Relaxed structures: MgTi3Co4

In MgTi3Co4, one Co atom in 16 (next to 6 Co, 1 Mg and 7 Ti) was replaced by Ni, Ru or Pd. All runs used one cell of 32 atoms, in which the atoms and the lattice relaxed.

Ni substituting for Co (next to 6 Co, 1 Mg and 7 Ti) in MgTi3Co4 (R-3m), 1 in 16, spin-polarized, relaxed in r2SCAN:
{"group": "R3m", "cell": {"a": 8.431, "c": 20.671}, "sites": [["Co", "3a", 0, 0, 0.129], ["Co", "3a", 0, 0, 0.3794], ["Co", "3a", 0, 0, 0.6206], ["Co", "9b", 0, 0.5, 0.3796], ["Co", "9b", 0.0011, 0.5005, 0.6203], ["Co", "9b", 0.1667, 0.3334, 0.2044], ["Co", "9b", 0.1675, 0.3351, 0.4627], ["Mg", "3a", 0, 0, 0], ["Mg", "9b", 0.0008, 0.5004, 0.0001], ["Ni", "3a", 0, 0, 0.8714], ["Ti", "3a", 0, 0, 0.2532], ["Ti", "3a", 0, 0, 0.4995], ["Ti", "3a", 0, 0, 0.7459], ["Ti", "9b", 0.0035, 0.5018, 0.2532], ["Ti", "9b", 0.1669, 0.3338, 0.0803], ["Ti", "9b", 0.1682, 0.3363, 0.833]]}

Ni substituting for Co (next to 6 Co, 1 Mg and 7 Ti) in MgTi3Co4 (R-3m), 1 in 16, spin-polarized, relaxed in PBEsol:
{"group": "R3m", "cell": {"a": 8.33, "c": 20.361}, "sites": [["Co", "3a", 0, 0, 0.1298], ["Co", "3a", 0, 0, 0.3817], ["Co", "3a", 0, 0, 0.6196], ["Co", "9b", 0.0002, 0.5001, 0.3805], ["Co", "9b", 0.1668, 0.3336, 0.2038], ["Co", "9b", 0.1668, 0.3337, 0.4631], ["Co", "9b", 0.1675, 0.3351, 0.9526], ["Mg", "3a", 0, 0, 0.9995], ["Mg", "9b", 0.0006, 0.5003, 0.0001], ["Ni", "3a", 0, 0, 0.8695], ["Ti", "3a", 0, 0, 0.2535], ["Ti", "3a", 0, 0, 0.4997], ["Ti", "3a", 0, 0, 0.7463], ["Ti", "9b", 0.0012, 0.5006, 0.2529], ["Ti", "9b", 0.1669, 0.3338, 0.0804], ["Ti", "9b", 0.1675, 0.335, 0.8334]]}

Ru substituting for Co (next to 6 Co, 1 Mg and 7 Ti) in MgTi3Co4 (R-3m), 1 in 16, spin-polarized, relaxed in r2SCAN (doubtful):
{"group": "R3m", "cell": {"a": 8.441, "c": 20.703}, "sites": [["Co", "3a", 0, 0, 0.1289], ["Co", "3a", 0, 0, 0.3793], ["Co", "3a", 0, 0, 0.6202], ["Co", "9b", 0.0001, 0.5001, 0.3797], ["Co", "9b", 0.0003, 0.5001, 0.8711], ["Co", "9b", 0.0022, 0.5011, 0.1286], ["Co", "9b", 0.1667, 0.3334, 0.9539], ["Mg", "3a", 0, 0, 0.0017], ["Mg", "9b", 0.0005, 0.5002, 0], ["Ru", "3a", 0, 0, 0.8719], ["Ti", "3a", 0, 0, 0.2531], ["Ti", "3a", 0, 0, 0.4999], ["Ti", "3a", 0, 0, 0.7461], ["Ti", "9b", 0.0014, 0.5007, 0.2533], ["Ti", "9b", 0.1672, 0.3345, 0.0802], ["Ti", "9b", 0.168, 0.3359, 0.8329]]}

Ru substituting for Co (next to 6 Co, 1 Mg and 7 Ti) in MgTi3Co4 (R-3m), 1 in 16, spin-polarized, relaxed in PBEsol:
{"group": "R3m", "cell": {"a": 8.337, "c": 20.423}, "sites": [["Co", "3a", 0, 0, 0.1295], ["Co", "3a", 0, 0, 0.3799], ["Co", "3a", 0, 0, 0.6192], ["Co", "9b", 0.0002, 0.5001, 0.3807], ["Co", "9b", 0.0005, 0.5002, 0.8704], ["Co", "9b", 0.0032, 0.5016, 0.1291], ["Co", "9b", 0.1668, 0.3336, 0.953], ["Mg", "3a", 0, 0, 0.0021], ["Mg", "9b", 0.0003, 0.5001, 0.9999], ["Ru", "3a", 0, 0, 0.8719], ["Ti", "3a", 0, 0, 0.253], ["Ti", "3a", 0, 0, 0.5], ["Ti", "3a", 0, 0, 0.746], ["Ti", "9b", 0.0023, 0.5011, 0.2533], ["Ti", "9b", 0.1672, 0.3345, 0.0803], ["Ti", "9b", 0.1684, 0.3369, 0.8328]]}

Pd substituting for Co (next to 6 Co, 1 Mg and 7 Ti) in MgTi3Co4 (R-3m), 1 in 16, spin-polarized, relaxed in r2SCAN:
{"group": "R3m", "cell": {"a": 8.47, "c": 20.745}, "sites": [["Co", "3a", 0, 0, 0.1289], ["Co", "3a", 0, 0, 0.3793], ["Co", "3a", 0, 0, 0.6207], ["Co", "9b", 0, 0.5, 0.871], ["Co", "9b", 0.0006, 0.5003, 0.3797], ["Co", "9b", 0.0007, 0.5003, 0.6203], ["Co", "9b", 0.1668, 0.3335, 0.4626], ["Mg", "3a", 0, 0, 0.0016], ["Mg", "9b", 0.002, 0.501, 0.0003], ["Pd", "3a", 0, 0, 0.8726], ["Ti", "3a", 0, 0, 0.2537], ["Ti", "3a", 0, 0, 0.4989], ["Ti", "3a", 0, 0, 0.744], ["Ti", "9b", 0.009, 0.5045, 0.2539], ["Ti", "9b", 0.1677, 0.3354, 0.08], ["Ti", "9b", 0.1712, 0.3425, 0.8323]]}

Pd substituting for Co (next to 6 Co, 1 Mg and 7 Ti) in MgTi3Co4 (R-3m), 1 in 16, spin-polarized, relaxed in PBEsol:
{"group": "R3m", "cell": {"a": 8.368, "c": 20.429}, "sites": [["Co", "3a", 0, 0, 0.1298], ["Co", "3a", 0, 0, 0.3814], ["Co", "3a", 0, 0, 0.6198], ["Co", "9b", 0.0011, 0.5005, 0.3807], ["Co", "9b", 0.0013, 0.5007, 0.1297], ["Co", "9b", 0.1668, 0.3335, 0.2036], ["Co", "9b", 0.1674, 0.3348, 0.9523], ["Mg", "3a", 0, 0, 0.0017], ["Mg", "9b", 0.0019, 0.501, 0.0002], ["Pd", "3a", 0, 0, 0.8724], ["Ti", "3a", 0, 0, 0.254], ["Ti", "3a", 0, 0, 0.4989], ["Ti", "3a", 0, 0, 0.744], ["Ti", "9b", 0.0082, 0.5041, 0.2536], ["Ti", "9b", 0.1679, 0.3358, 0.08], ["Ti", "9b", 0.1711, 0.3421, 0.8325]]}
